CoAlSn (I4mm)

This crystal was modelled from FeAlGe (I4mm) by replacing Ge by Sn, then replacing Fe by Co.

PBEsol: plane-wave DFT (VASP), gave the structure
HSE06: hybrid DFT (VASP), at the PBEsol geometry
r2SCAN: meta-GGA DFT (GPAW), relaxed for itself

Computing times, on virtual CPUs of a shared AMD EPYC server
Method | k-points | One run
PBEsol (VASP) | 11×11×11 | not given
r2SCAN (GPAW) | 11×11×11 | 91 s on 8 CPUs
MN15-L (VASP) | 11×11×11 | not given
HSE06 (VASP) | 10×10×10 | not given
RPA@PBEsol (VASP) | n/a | not given
PBEsol+DMFT (w2dynamics) | 16×16×16 | not given
One run is the wall time to compute the 3-atom cell from scratch, at fixed geometry with those k-points, plus any analysis of its bands, orbitals and charges, which differs between methods. HSE06 (VASP) takes its exact exchange from every second k-point along each axis. The RPA's time for a cell covers about twenty starts of its program, on the primitive cell and several k-meshes, which count as one run. DMFT's k-points and times are for primitive cells, which can have fewer atoms, and one run covers its bands and all the iterations of its loop.

A machine-learned potential finds that this structure, once disturbed, distorts and gains at least 168 meV per atom. The properties listed below are for a state with no moment on Co. The Fermi velocity is from interpolated bands, which at times puts it 10 to 20% too low. HSE06 tends to make a metal's bands too wide and its moments too large, so a GGA is often nearer to measurement. The density of states is a broadened average over interpolated bands, and can be 20% or more from the value at the Fermi level itself.

The crystal is tetragonal (I4mm). Its primitive cell in extended XYZ format, in Å:
3
Lattice="-3.2941 0 0 0 -3.2941 0 1.6471 1.6471 4.2237" pbc="T T T"
Al -1.647 -1.647 1.27
Co 0 0 0.151
Sn 0 0 2.897

Method | Formation energy (eV/atom) | Volume per atom (Å³) | Density of states at E_F (states/eV per atom) | Mean Fermi velocity (10⁵ m/s)
PBEsol | −0.022 | 15.28 | 0.46 | 5.1
HSE06 | n/a | n/a | 0.29 | 7.6
r2SCAN | 0.163 | 15.36 | 0.46 | 4.9

It has no band gap in PBEsol, and the states at the Fermi level are mainly Co d. It has none in HSE06 either. The machine-learned potential SevenNet-0 has no result, as it relaxes the crystal to another structure. Dynamical mean-field theory (PBEsol+DMFT in w2dynamics; U = 7.3 eV and J = 0.88 eV on Co d) describes the paramagnet at 600 K. Such results depend on U and J. The paramagnet is a Fermi liquid. It has a mass enhancement of 1.3 and no large unscreened d moment.

The RPA's numerical error is about 5 meV per atom in a crystal with a clear gap and 15 in one without (40 in a magnetic metal), or at times three times that, so it doesn't resolve smaller differences. Its formation energies count from magnetic elements whose own energies can be 0.1 to 0.2 eV per atom off. In RPA@PBEsol (VASP), at the PBEsol geometry and so with some strain energy, this crystal's formation energy from the elements is 0.044 eV/atom.